Relaxed structures: Cu3Si

Films of Cu3Si with (111) faces were cut to different thicknesses. Each has the bulk's composition, and bare surfaces. The in-plane lattice was held at the bulk's, and all atoms relaxed.

Cu3Si (Pm-3m), relaxed in PBEsol (VASP):
{"group": "Pm-3m", "cell": {"a": 3.59}, "sites": [["Cu", "3c", 0, 0.5, 0.5], ["Si", "1a", 0, 0, 0]]}

The (111) surface of Cu3Si (Pm-3m), 4.2 Å film, relaxed in r2SCAN (VASP):
8
Lattice="5.0875 0 0 -2.5437 4.4059 0 0 0 15.0783" pbc="T T F"
Cu 0 1.465 6.479
Cu -1.275 3.673 6.479
Cu 1.275 3.673 6.479
Si 2.544 1.469 6.567
Si 0 2.937 8.511
Cu 1.269 0.732 8.599
Cu 3.819 0.732 8.599
Cu 2.544 2.941 8.599

The (111) surface of Cu3Si (Pm-3m), 4.2 Å film, relaxed in PBEsol (VASP):
8
Lattice="5.0764 0 0 -2.5382 4.3963 0 0 0 15.0783" pbc="T T F"
Cu 0 1.461 6.477
Cu -1.273 3.666 6.477
Cu 1.273 3.666 6.477
Si 2.538 1.465 6.579
Si 0 2.931 8.499
Cu 1.265 0.731 8.601
Cu 3.811 0.731 8.601
Cu 2.538 2.935 8.601

The (111) surface of Cu3Si (Pm-3m), 6.2 Å film, relaxed in r2SCAN (VASP):
12
Lattice="5.0875 0 0 -2.5437 4.4059 0 0 0 17.1565" pbc="T T F"
Cu 0 1.48 6.481
Si 2.544 1.469 6.457
Cu -1.262 3.666 6.481
Cu 1.262 3.666 6.481
Cu 1.272 0.734 8.578
Cu 3.816 0.734 8.578
Si 0 2.937 8.578
Cu 2.544 2.937 8.578
Si 0 0 10.7
Cu -1.262 2.208 10.676
Cu 1.262 2.208 10.676
Cu 0 4.395 10.676

The (111) surface of Cu3Si (Pm-3m), 6.2 Å film, relaxed in PBEsol (VASP):
12
Lattice="5.0764 0 0 -2.5382 4.3963 0 0 0 17.1565" pbc="T T F"
Cu 0 1.476 6.484
Si 2.538 1.465 6.466
Cu -1.26 3.658 6.484
Cu 1.26 3.658 6.484
Cu 1.269 0.733 8.578
Cu 3.807 0.733 8.578
Si 0 2.931 8.578
Cu 2.538 2.931 8.578
Si 0 0 10.691
Cu -1.26 2.203 10.672
Cu 1.26 2.203 10.672
Cu 0 4.386 10.672

The (111) surface of Cu3Si (Pm-3m), 8.3 Å film, relaxed in r2SCAN (VASP):
16
Lattice="5.0875 0 0 -2.5437 4.4059 0 0 0 19.2348" pbc="T T F"
Si 2.544 1.469 6.437
Cu 0 1.468 6.507
Cu -1.272 3.672 6.507
Cu 1.272 3.672 6.507
Si 0 2.937 8.515
Cu 1.273 0.735 8.591
Cu 3.814 0.735 8.591
Cu 2.544 2.936 8.591
Cu 2.544 0.001 10.644
Cu 1.273 2.202 10.644
Cu 3.814 2.202 10.644
Si 0 0 10.72
Cu 0 1.469 12.727
Cu -1.272 3.671 12.727
Cu 1.272 3.671 12.727
Si 2.544 1.469 12.798

The (111) surface of Cu3Si (Pm-3m), 8.3 Å film, relaxed in PBEsol (VASP):
16
Lattice="5.0764 0 0 -2.5382 4.3963 0 0 0 19.2348" pbc="T T F"
Cu 0 1.464 6.505
Si 2.538 1.465 6.451
Cu -1.27 3.664 6.505
Cu 1.27 3.664 6.505
Si 0 2.931 8.506
Cu 1.269 0.733 8.594
Cu 3.807 0.733 8.594
Cu 2.538 2.931 8.594
Cu 2.538 0 10.641
Cu -1.269 2.198 10.641
Cu 1.269 2.198 10.641
Si 0 0 10.728
Cu 0 1.467 12.73
Cu -1.268 3.663 12.73
Cu 1.268 3.663 12.73
Si 2.538 1.465 12.784

The (111) surface of Cu3Si (Pm-3m), 10.4 Å film, relaxed in PBEsol (VASP):
20
Lattice="5.0764 0 0 -2.5382 4.3963 0 0 0 21.3131" pbc="T T F"
Cu 0 1.462 6.496
Si 2.538 1.465 6.461
Cu -1.272 3.665 6.496
Cu 1.272 3.665 6.496
Si 0 2.931 8.481
Cu 1.272 0.734 8.603
Cu 3.805 0.734 8.603
Cu 2.538 2.928 8.603
Si 0 0 10.657
Cu 2.538 0 10.657
Cu -1.269 2.198 10.657
Cu 1.269 2.198 10.657
Cu 0 1.469 12.71
Cu -1.266 3.662 12.71
Cu 1.266 3.662 12.71
Si 2.538 1.465 12.832
Cu 1.266 0.731 14.817
Cu 3.81 0.731 14.817
Cu 2.538 2.934 14.817
Si 0 2.931 14.852
